Relaxed structures: ZrO2

A uniaxial stress strained ZrO2 along [010]. Positive strain is tensile. The atoms and the rest of the lattice relaxed, so that the only stress is the imposed one.

ZrO2 (P21/c), -1.5% uniaxial strain along [010], relaxed in PBEsol:
{"group": "P2_1/c", "cell": {"a": 5.163, "b": 5.133, "c": 5.34, "beta": 99.94}, "sites": [["O", "4e", 0.0633, 0.1773, 0.8526], ["O", "4e", 0.4502, 0.7443, 0.9778], ["Zr", "4e", 0.2765, 0.0432, 0.2091]]}

ZrO2 (P21/c), -0.75% uniaxial strain along [010], relaxed in PBEsol:
{"group": "P2_1/c", "cell": {"a": 5.146, "b": 5.173, "c": 5.317, "beta": 99.78}, "sites": [["O", "4e", 0.0671, 0.1696, 0.8463], ["O", "4e", 0.4493, 0.7432, 0.9788], ["Zr", "4e", 0.2769, 0.0432, 0.2092]]}

ZrO2 (P21/c), +0.75% uniaxial strain along [010], relaxed in PBEsol:
{"group": "P2_1/c", "cell": {"a": 5.109, "b": 5.251, "c": 5.274, "beta": 99.44}, "sites": [["O", "4e", 0.0724, 0.1585, 0.8371], ["O", "4e", 0.4481, 0.7415, 0.9803], ["Zr", "4e", 0.2774, 0.0433, 0.2097]]}

ZrO2 (P21/c), +1.5% uniaxial strain along [010], relaxed in PBEsol:
{"group": "P2_1/c", "cell": {"a": 5.091, "b": 5.29, "c": 5.255, "beta": 99.28}, "sites": [["O", "4e", 0.0743, 0.1548, 0.8339], ["O", "4e", 0.4476, 0.7407, 0.9808], ["Zr", "4e", 0.2775, 0.0435, 0.2102]]}

ZrO2 (P21/c), +1.5% uniaxial strain along [010], other dimensions held, relaxed in PBEsol:
{"group": "P2_1/c", "cell": {"a": 5.128, "b": 5.29, "c": 5.295, "beta": 99.61}, "sites": [["O", "4e", 0.0701, 0.1621, 0.8404], ["O", "4e", 0.4496, 0.7416, 0.9788], ["Zr", "4e", 0.277, 0.0443, 0.2099]]}
